Orthorhombic CsRb2KI4 from first principles

This crystal was built from Rb3InI4 (Cmmm) by replacing In by K, then replacing 33.3% of the Rb by Cs in an ordered pattern.

The geometry is from r2SCAN (our DFT code, 500 eV cutoff) under symmetry constraints. Values from the hybrid HSE06 (VASP) and PBEsol (our DFT code) follow a separate relaxation.

Computing times, on virtual CPUs of a shared AMD EPYC server
Method | k-points | One run
r2SCAN (our DFT code) | 3×3×5 | 71 s on 1 CPU
PBEsol (our DFT code) | 3×3×5 | 30 s on 1 CPU
r2SCAN+D4 (our DFT code) | 3×3×5 | 34 s on 1 CPU
SOGGA11-X (VASP) | 2×2×3 | not given
HSE06 (VASP) | 2×2×3 | not given
One run is the wall time to compute the 8-atom cell from scratch, at fixed geometry with those k-points, plus any analysis of its bands, orbitals and charges, which differs between methods. Semilocal runs correct the energies, forces and stresses of SOGGA11-X (VASP) and HSE06 (VASP) for a coarse k-mesh, and a single run's time leaves them out.

Spin-orbit coupling is left out of the properties listed below, though the crystal holds I. The formation energy's elemental references include the I2 molecule. The HSE06 k-mesh is coarse, which can put its gap about 0.05 eV off.

The crystal is orthorhombic (Cmmm). Its primitive cell in extended XYZ format, in Å:
8
Lattice="9.0943 0.0098 0 -3.0197 8.5783 0 0 0 5.232" pbc="T T T"
Cs 0 0 0
Rb -1.51 4.289 2.616
Rb 4.547 0.005 2.616
K 3.037 4.294 0
I 1.624 2.296 2.616
I 4.45 6.292 2.616
I 5.96 2.226 0
I 0.114 6.362 0

Property | r2SCAN | HSE06 | PBEsol
Band gap (eV) | 4.45 | 4.79 | 3.81
Formation energy (eV/atom) | −1.852 | −1.707 | −1.655
Volume per atom (Å³) | 51.04 | 51.99 | 48.78
Bulk modulus (GPa) | n/a | 10 | 11
Harmonic-mean electron mass (m_e) | 0.349 | 0.345 | 0.326
Harmonic-mean hole mass (m_e) | 1.23 | 1.23 | 1.07

In r2SCAN the gap is direct; the valence edge is mainly I p; the conduction edge is mainly Rb s, Cs s and I s. Local-orbital LDA in the program SIESTA disagrees on the volume per atom, giving 44.07 Å³. SOGGA11-X typically makes a semiconductor's gap 1.6 eV too wide. The hybrid SOGGA11-X in the program VASP disagrees on the band gap, giving 6.14 eV.

At 0 K, r2SCAN finds a vibration that is very soft or unstable, though WC in the program GPAW finds no imaginary vibration at the zone centre.